MgCu2Se2 (R-3m)

The starting structure is a calculated one from the Alexandria database (agm003205158).

Method
Structure relaxed by HSE06 in the program VASP. Also run on that structure: revTPSS (VASP). Relaxed separately: r2SCAN (VASP) and the machine-learned potential PET-OMAD-S.

Computing times, on virtual CPUs of a shared AMD EPYC server
Method | k-points | One run
HSE06 (VASP) | 4×4×4 | not given
r2SCAN (VASP) | 7×7×7 | not given
revTPSS (VASP) | 7×7×7 | not given
TASK (GPAW) | 7×7×7 | 6.9 min on 2 CPUs
HSE12s (VASP) | 4×4×4 | not given
PET-OMAD-S | n/a | under 1 s on 1 CPU
One run is the wall time to compute the 5-atom cell from scratch, at fixed geometry with those k-points, plus any analysis of its bands, orbitals and charges, which differs between methods. Semilocal runs correct the energies, forces and stresses of HSE06 (VASP) for a coarse k-mesh, and a single run's time leaves them out.

The HSE06 k-mesh is coarse, which can put its gap about 0.05 eV off.

Properties
Band gap (eV): HSE06 gives 1.35, r2SCAN gives 0.76, revTPSS gives 0.31
Formation energy (eV/atom): HSE06 gives −0.699, r2SCAN gives −0.622, PET-OMAD-S gives −0.508
Volume per atom (Å³): HSE06 gives 18.21, r2SCAN gives 17.96, PET-OMAD-S gives 17.63
Bulk modulus (GPa): PET-OMAD-S gives 72
Harmonic-mean electron mass (m_e): r2SCAN gives 0.095
Harmonic-mean hole mass (m_e): r2SCAN gives 0.55
Shear modulus (GPa): PET-OMAD-S gives 29
Debye temperature from elasticity (K): PET-OMAD-S gives 287
Highest TO phonon at Γ (cm⁻¹): r2SCAN gives 305, PET-OMAD-S gives 305

In HSE06 the conduction edge is mainly Se s and Cu s.

Stability
At 0 K, PBEsol in the program VASP finds no imaginary vibration at the zone centre.

Structure
The crystal is trigonal (R-3m). Its primitive cell in POSCAR format:
MgCu2Se2
1.0
1.981 3.4312 0
-1.981 3.4312 0
0 -2.2875 6.6978
Mg Cu Se
1 2 2
Direct
0 0 0
0.1338 0.1338 0.4014
0.8662 0.8662 0.5986
0.2562 0.2562 0.7685
0.7438 0.7438 0.2315